Relaxed structures: Si2GeC3

Biaxial strain was applied to Si2GeC3 in the (100) plane. Positive strain is tensile. Indices refer to the conventional cell of the ordered crystal (Cm). On the hexagonal axes of the simpler crystal in which Ge and Si aren't told apart, (100) is of the type {0001}. The atoms and the rest of the lattice relaxed, so that the only stress is the imposed one.

Si2GeC3 (Cm), relaxed in r2SCAN (VASP):
{"group": "Cm", "cell": {"a": 31.201, "b": 3.128, "c": 5.415, "beta": 99.98}, "sites": [["C", "2a", 0.0172, 0, 0.3619], ["C", "2a", 0.0206, 0.5, 0.8453], ["C", "2a", 0.1026, 0, 0.7812], ["C", "2a", 0.1027, 0.5, 0.2618], ["C", "2a", 0.1896, 0.5, 0.6916], ["C", "2a", 0.1901, 0, 0.1925], ["C", "2a", 0.2713, 0.5, 0.4399], ["C", "2a", 0.2713, 0, 0.94], ["C", "2a", 0.3527, 0, 0.6871], ["C", "2a", 0.3531, 0.5, 0.1889], ["C", "2a", 0.4333, 0.5, 0.9339], ["C", "2a", 0.4353, 0, 0.438], ["Ge", "2a", 0.0814, 0, 0.4179], ["Ge", "2a", 0.1671, 0, 0.8372], ["Ge", "2a", 0.1671, 0.5, 0.3346], ["Ge", "2a", 0.4978, 0.5, 0.9971], ["Si", "2a", 0.0821, 0.5, 0.9164], ["Si", "2a", 0.2511, 0.5, 0.753], ["Si", "2a", 0.2512, 0, 0.2534], ["Si", "2a", 0.3327, 0.5, 0.5011], ["Si", "2a", 0.3329, 0, 0.0015], ["Si", "2a", 0.4141, 0, 0.7481], ["Si", "2a", 0.4148, 0.5, 0.251], ["Si", "2a", 0.4974, 0, 0.5008]]}

Si2GeC3 (Cm), relaxed in PBEsol (GPAW):
{"group": "Cm", "cell": {"a": 31.26, "b": 3.135, "c": 5.427, "beta": 99.98}, "sites": [["C", "2a", 0.0171, 0, 0.3618], ["C", "2a", 0.0206, 0.5, 0.845], ["C", "2a", 0.1026, 0, 0.7813], ["C", "2a", 0.1027, 0.5, 0.2617], ["C", "2a", 0.1897, 0.5, 0.6918], ["C", "2a", 0.1902, 0, 0.1928], ["C", "2a", 0.2713, 0.5, 0.44], ["C", "2a", 0.2714, 0, 0.94], ["C", "2a", 0.3527, 0, 0.687], ["C", "2a", 0.3531, 0.5, 0.1889], ["C", "2a", 0.4332, 0.5, 0.9337], ["C", "2a", 0.4352, 0, 0.4378], ["Ge", "2a", 0.0813, 0, 0.4179], ["Ge", "2a", 0.1671, 0, 0.8374], ["Ge", "2a", 0.1671, 0.5, 0.3348], ["Ge", "2a", 0.4977, 0.5, 0.9968], ["Si", "2a", 0.082, 0.5, 0.9162], ["Si", "2a", 0.2511, 0.5, 0.7532], ["Si", "2a", 0.2513, 0, 0.2536], ["Si", "2a", 0.3327, 0.5, 0.5011], ["Si", "2a", 0.333, 0, 0.0016], ["Si", "2a", 0.414, 0, 0.7479], ["Si", "2a", 0.4148, 0.5, 0.251], ["Si", "2a", 0.4973, 0, 0.5006]]}

Si2GeC3 (Cm), -1.6% biaxial strain in the (100) plane, relaxed in r2SCAN (VASP):
{"group": "Cm", "cell": {"a": 31.28, "b": 3.078, "c": 5.329, "beta": 99.79}, "sites": [["C", "2a", 0.0173, 0, 0.3617], ["C", "2a", 0.0208, 0.5, 0.8456], ["C", "2a", 0.1028, 0, 0.7809], ["C", "2a", 0.1029, 0.5, 0.2621], ["C", "2a", 0.1899, 0.5, 0.692], ["C", "2a", 0.1904, 0, 0.1928], ["C", "2a", 0.2714, 0.5, 0.4401], ["C", "2a", 0.2715, 0, 0.9403], ["C", "2a", 0.3528, 0, 0.6872], ["C", "2a", 0.3533, 0.5, 0.1892], ["C", "2a", 0.4333, 0.5, 0.934], ["C", "2a", 0.4355, 0, 0.4382], ["Ge", "2a", 0.0811, 0, 0.4174], ["Ge", "2a", 0.1669, 0, 0.8369], ["Ge", "2a", 0.1669, 0.5, 0.3347], ["Ge", "2a", 0.4975, 0.5, 0.9965], ["Si", "2a", 0.0819, 0.5, 0.9161], ["Si", "2a", 0.251, 0.5, 0.7531], ["Si", "2a", 0.2511, 0, 0.2533], ["Si", "2a", 0.3325, 0.5, 0.501], ["Si", "2a", 0.3328, 0, 0.0015], ["Si", "2a", 0.4139, 0, 0.7477], ["Si", "2a", 0.4146, 0.5, 0.251], ["Si", "2a", 0.4972, 0, 0.5008]]}

Si2GeC3 (Cm), -1.6% biaxial strain in the (100) plane, relaxed in PBEsol (GPAW):
{"group": "Cm", "cell": {"a": 31.366, "b": 3.085, "c": 5.34, "beta": 99.78}, "sites": [["C", "2a", 0.0172, 0, 0.3617], ["C", "2a", 0.0208, 0.5, 0.8453], ["C", "2a", 0.1028, 0, 0.7814], ["C", "2a", 0.1029, 0.5, 0.2622], ["C", "2a", 0.19, 0.5, 0.6923], ["C", "2a", 0.1905, 0, 0.1931], ["C", "2a", 0.2715, 0.5, 0.4402], ["C", "2a", 0.2716, 0, 0.9403], ["C", "2a", 0.3528, 0, 0.6871], ["C", "2a", 0.3533, 0.5, 0.1891], ["C", "2a", 0.4333, 0.5, 0.9337], ["C", "2a", 0.4354, 0, 0.4381], ["Ge", "2a", 0.081, 0, 0.4176], ["Ge", "2a", 0.1668, 0, 0.8371], ["Ge", "2a", 0.1669, 0.5, 0.3347], ["Ge", "2a", 0.4974, 0.5, 0.9962], ["Si", "2a", 0.0819, 0.5, 0.9162], ["Si", "2a", 0.251, 0.5, 0.7532], ["Si", "2a", 0.2512, 0, 0.2534], ["Si", "2a", 0.3325, 0.5, 0.5009], ["Si", "2a", 0.3328, 0, 0.0015], ["Si", "2a", 0.4138, 0, 0.7474], ["Si", "2a", 0.4146, 0.5, 0.251], ["Si", "2a", 0.4971, 0, 0.5006]]}

Si2GeC3 (Cm), -0.8% biaxial strain in the (100) plane, relaxed in r2SCAN (VASP):
{"group": "Cm", "cell": {"a": 31.24, "b": 3.103, "c": 5.372, "beta": 99.89}, "sites": [["C", "2a", 0.0172, 0, 0.3617], ["C", "2a", 0.0207, 0.5, 0.8454], ["C", "2a", 0.1027, 0, 0.781], ["C", "2a", 0.1028, 0.5, 0.262], ["C", "2a", 0.1897, 0.5, 0.6918], ["C", "2a", 0.1902, 0, 0.1926], ["C", "2a", 0.2714, 0.5, 0.4401], ["C", "2a", 0.2714, 0, 0.9401], ["C", "2a", 0.3527, 0, 0.6872], ["C", "2a", 0.3532, 0.5, 0.1891], ["C", "2a", 0.4333, 0.5, 0.9339], ["C", "2a", 0.4354, 0, 0.4381], ["Ge", "2a", 0.0812, 0, 0.4177], ["Ge", "2a", 0.167, 0, 0.8371], ["Ge", "2a", 0.167, 0.5, 0.3346], ["Ge", "2a", 0.4976, 0.5, 0.9968], ["Si", "2a", 0.082, 0.5, 0.9162], ["Si", "2a", 0.251, 0.5, 0.7531], ["Si", "2a", 0.2512, 0, 0.2534], ["Si", "2a", 0.3326, 0.5, 0.5011], ["Si", "2a", 0.3329, 0, 0.0015], ["Si", "2a", 0.414, 0, 0.7479], ["Si", "2a", 0.4147, 0.5, 0.251], ["Si", "2a", 0.4973, 0, 0.5008]]}

Si2GeC3 (Cm), -0.8% biaxial strain in the (100) plane, relaxed in PBEsol (GPAW):
{"group": "Cm", "cell": {"a": 31.312, "b": 3.11, "c": 5.383, "beta": 99.88}, "sites": [["C", "2a", 0.0172, 0, 0.3618], ["C", "2a", 0.0207, 0.5, 0.8451], ["C", "2a", 0.1027, 0, 0.7813], ["C", "2a", 0.1028, 0.5, 0.2619], ["C", "2a", 0.1898, 0.5, 0.692], ["C", "2a", 0.1904, 0, 0.193], ["C", "2a", 0.2714, 0.5, 0.4401], ["C", "2a", 0.2715, 0, 0.9402], ["C", "2a", 0.3527, 0, 0.6871], ["C", "2a", 0.3532, 0.5, 0.189], ["C", "2a", 0.4332, 0.5, 0.9337], ["C", "2a", 0.4353, 0, 0.4379], ["Ge", "2a", 0.0812, 0, 0.4178], ["Ge", "2a", 0.1669, 0, 0.8372], ["Ge", "2a", 0.167, 0.5, 0.3347], ["Ge", "2a", 0.4975, 0.5, 0.9965], ["Si", "2a", 0.082, 0.5, 0.9162], ["Si", "2a", 0.2511, 0.5, 0.7532], ["Si", "2a", 0.2513, 0, 0.2535], ["Si", "2a", 0.3326, 0.5, 0.501], ["Si", "2a", 0.3329, 0, 0.0015], ["Si", "2a", 0.4139, 0, 0.7477], ["Si", "2a", 0.4147, 0.5, 0.251], ["Si", "2a", 0.4972, 0, 0.5006]]}

Si2GeC3 (Cm), +0.8% biaxial strain in the (100) plane, relaxed in r2SCAN (VASP):
{"group": "Cm", "cell": {"a": 31.163, "b": 3.153, "c": 5.459, "beta": 100.08}, "sites": [["C", "2a", 0.0172, 0, 0.362], ["C", "2a", 0.0205, 0.5, 0.8451], ["C", "2a", 0.1025, 0, 0.7813], ["C", "2a", 0.1026, 0.5, 0.2616], ["C", "2a", 0.1895, 0.5, 0.6914], ["C", "2a", 0.19, 0, 0.1924], ["C", "2a", 0.2712, 0.5, 0.4399], ["C", "2a", 0.2713, 0, 0.9399], ["C", "2a", 0.3526, 0, 0.687], ["C", "2a", 0.353, 0.5, 0.1888], ["C", "2a", 0.4332, 0.5, 0.9339], ["C", "2a", 0.4352, 0, 0.4379], ["Ge", "2a", 0.0815, 0, 0.4181], ["Ge", "2a", 0.1671, 0, 0.8374], ["Ge", "2a", 0.1672, 0.5, 0.3346], ["Ge", "2a", 0.4979, 0.5, 0.9972], ["Si", "2a", 0.0821, 0.5, 0.9165], ["Si", "2a", 0.2511, 0.5, 0.753], ["Si", "2a", 0.2513, 0, 0.2535], ["Si", "2a", 0.3327, 0.5, 0.5012], ["Si", "2a", 0.333, 0, 0.0015], ["Si", "2a", 0.4141, 0, 0.7482], ["Si", "2a", 0.4148, 0.5, 0.2509], ["Si", "2a", 0.4974, 0, 0.5008]]}

Si2GeC3 (Cm), +0.8% biaxial strain in the (100) plane, relaxed in PBEsol (GPAW):
{"group": "Cm", "cell": {"a": 31.21, "b": 3.161, "c": 5.47, "beta": 100.08}, "sites": [["C", "2a", 0.0171, 0, 0.3619], ["C", "2a", 0.0205, 0.5, 0.8448], ["C", "2a", 0.1025, 0, 0.7814], ["C", "2a", 0.1026, 0.5, 0.2615], ["C", "2a", 0.1895, 0.5, 0.6917], ["C", "2a", 0.1901, 0, 0.1927], ["C", "2a", 0.2712, 0.5, 0.44], ["C", "2a", 0.2713, 0, 0.94], ["C", "2a", 0.3526, 0, 0.687], ["C", "2a", 0.353, 0.5, 0.1888], ["C", "2a", 0.4331, 0.5, 0.9337], ["C", "2a", 0.4352, 0, 0.4377], ["Ge", "2a", 0.0815, 0, 0.4181], ["Ge", "2a", 0.1672, 0, 0.8375], ["Ge", "2a", 0.1672, 0.5, 0.3348], ["Ge", "2a", 0.4978, 0.5, 0.997], ["Si", "2a", 0.0821, 0.5, 0.9163], ["Si", "2a", 0.2512, 0.5, 0.7532], ["Si", "2a", 0.2514, 0, 0.2537], ["Si", "2a", 0.3328, 0.5, 0.5012], ["Si", "2a", 0.333, 0, 0.0016], ["Si", "2a", 0.4141, 0, 0.7481], ["Si", "2a", 0.4148, 0.5, 0.2509], ["Si", "2a", 0.4974, 0, 0.5006]]}

Si2GeC3 (Cm), +1.6% biaxial strain in the (100) plane, relaxed in r2SCAN (VASP):
{"group": "Cm", "cell": {"a": 31.13, "b": 3.178, "c": 5.502, "beta": 100.17}, "sites": [["C", "2a", 0.0172, 0, 0.3619], ["C", "2a", 0.0204, 0.5, 0.8448], ["C", "2a", 0.1025, 0, 0.7811], ["C", "2a", 0.1025, 0.5, 0.2612], ["C", "2a", 0.1893, 0.5, 0.6914], ["C", "2a", 0.1899, 0, 0.1925], ["C", "2a", 0.2712, 0.5, 0.4399], ["C", "2a", 0.2712, 0, 0.9399], ["C", "2a", 0.3526, 0, 0.6871], ["C", "2a", 0.353, 0.5, 0.1889], ["C", "2a", 0.4332, 0.5, 0.9338], ["C", "2a", 0.4352, 0, 0.4378], ["Ge", "2a", 0.0816, 0, 0.4179], ["Ge", "2a", 0.1672, 0, 0.8376], ["Ge", "2a", 0.1673, 0.5, 0.3347], ["Ge", "2a", 0.498, 0.5, 0.9973], ["Si", "2a", 0.0821, 0.5, 0.9163], ["Si", "2a", 0.2511, 0.5, 0.7531], ["Si", "2a", 0.2513, 0, 0.2536], ["Si", "2a", 0.3328, 0.5, 0.5014], ["Si", "2a", 0.333, 0, 0.0017], ["Si", "2a", 0.4142, 0, 0.7483], ["Si", "2a", 0.4149, 0.5, 0.2509], ["Si", "2a", 0.4975, 0, 0.5007]]}

Si2GeC3 (Cm), +1.6% biaxial strain in the (100) plane, relaxed in PBEsol (GPAW):
{"group": "Cm", "cell": {"a": 31.163, "b": 3.186, "c": 5.513, "beta": 100.17}, "sites": [["C", "2a", 0.0171, 0, 0.362], ["C", "2a", 0.0204, 0.5, 0.8447], ["C", "2a", 0.1024, 0, 0.7814], ["C", "2a", 0.1025, 0.5, 0.2613], ["C", "2a", 0.1894, 0.5, 0.6915], ["C", "2a", 0.19, 0, 0.1926], ["C", "2a", 0.2711, 0.5, 0.4399], ["C", "2a", 0.2712, 0, 0.9399], ["C", "2a", 0.3525, 0, 0.6869], ["C", "2a", 0.3529, 0.5, 0.1887], ["C", "2a", 0.4331, 0.5, 0.9337], ["C", "2a", 0.4351, 0, 0.4376], ["Ge", "2a", 0.0816, 0, 0.4182], ["Ge", "2a", 0.1672, 0, 0.8377], ["Ge", "2a", 0.1673, 0.5, 0.3348], ["Ge", "2a", 0.498, 0.5, 0.9972], ["Si", "2a", 0.0822, 0.5, 0.9164], ["Si", "2a", 0.2512, 0.5, 0.7532], ["Si", "2a", 0.2514, 0, 0.2537], ["Si", "2a", 0.3329, 0.5, 0.5013], ["Si", "2a", 0.3331, 0, 0.0017], ["Si", "2a", 0.4142, 0, 0.7482], ["Si", "2a", 0.4149, 0.5, 0.2509], ["Si", "2a", 0.4974, 0, 0.5007]]}

Si2GeC3 (Cm), +1.6% biaxial strain in the (100) plane, other dimensions held, relaxed in r2SCAN (VASP):
{"group": "Cm", "cell": {"a": 31.216, "b": 3.178, "c": 5.502, "beta": 100.14}, "sites": [["C", "2a", 0.0172, 0, 0.362], ["C", "2a", 0.0204, 0.5, 0.8449], ["C", "2a", 0.1025, 0, 0.7811], ["C", "2a", 0.1025, 0.5, 0.2613], ["C", "2a", 0.1894, 0.5, 0.6914], ["C", "2a", 0.1899, 0, 0.1925], ["C", "2a", 0.2712, 0.5, 0.4399], ["C", "2a", 0.2712, 0, 0.94], ["C", "2a", 0.3526, 0, 0.6871], ["C", "2a", 0.353, 0.5, 0.1889], ["C", "2a", 0.4332, 0.5, 0.9339], ["C", "2a", 0.4352, 0, 0.4379], ["Ge", "2a", 0.0816, 0, 0.4179], ["Ge", "2a", 0.1672, 0, 0.8376], ["Ge", "2a", 0.1673, 0.5, 0.3347], ["Ge", "2a", 0.498, 0.5, 0.9972], ["Si", "2a", 0.0821, 0.5, 0.9163], ["Si", "2a", 0.2511, 0.5, 0.7531], ["Si", "2a", 0.2513, 0, 0.2536], ["Si", "2a", 0.3328, 0.5, 0.5013], ["Si", "2a", 0.333, 0, 0.0016], ["Si", "2a", 0.4142, 0, 0.7483], ["Si", "2a", 0.4148, 0.5, 0.2509], ["Si", "2a", 0.4975, 0, 0.5008]]}

Si2GeC3 (Cm), +1.6% biaxial strain in the (100) plane, other dimensions held, relaxed in PBEsol (GPAW):
{"group": "Cm", "cell": {"a": 31.275, "b": 3.186, "c": 5.513, "beta": 100.14}, "sites": [["C", "2a", 0.0171, 0, 0.362], ["C", "2a", 0.0204, 0.5, 0.8448], ["C", "2a", 0.1025, 0, 0.7814], ["C", "2a", 0.1025, 0.5, 0.2614], ["C", "2a", 0.1895, 0.5, 0.6915], ["C", "2a", 0.19, 0, 0.1926], ["C", "2a", 0.2712, 0.5, 0.4399], ["C", "2a", 0.2712, 0, 0.9399], ["C", "2a", 0.3526, 0, 0.687], ["C", "2a", 0.353, 0.5, 0.1888], ["C", "2a", 0.4331, 0.5, 0.9337], ["C", "2a", 0.4351, 0, 0.4377], ["Ge", "2a", 0.0816, 0, 0.4181], ["Ge", "2a", 0.1672, 0, 0.8376], ["Ge", "2a", 0.1673, 0.5, 0.3348], ["Ge", "2a", 0.4979, 0.5, 0.9972], ["Si", "2a", 0.0821, 0.5, 0.9164], ["Si", "2a", 0.2512, 0.5, 0.7532], ["Si", "2a", 0.2514, 0, 0.2537], ["Si", "2a", 0.3328, 0.5, 0.5013], ["Si", "2a", 0.3331, 0, 0.0016], ["Si", "2a", 0.4142, 0, 0.7482], ["Si", "2a", 0.4149, 0.5, 0.2509], ["Si", "2a", 0.4974, 0, 0.5007]]}
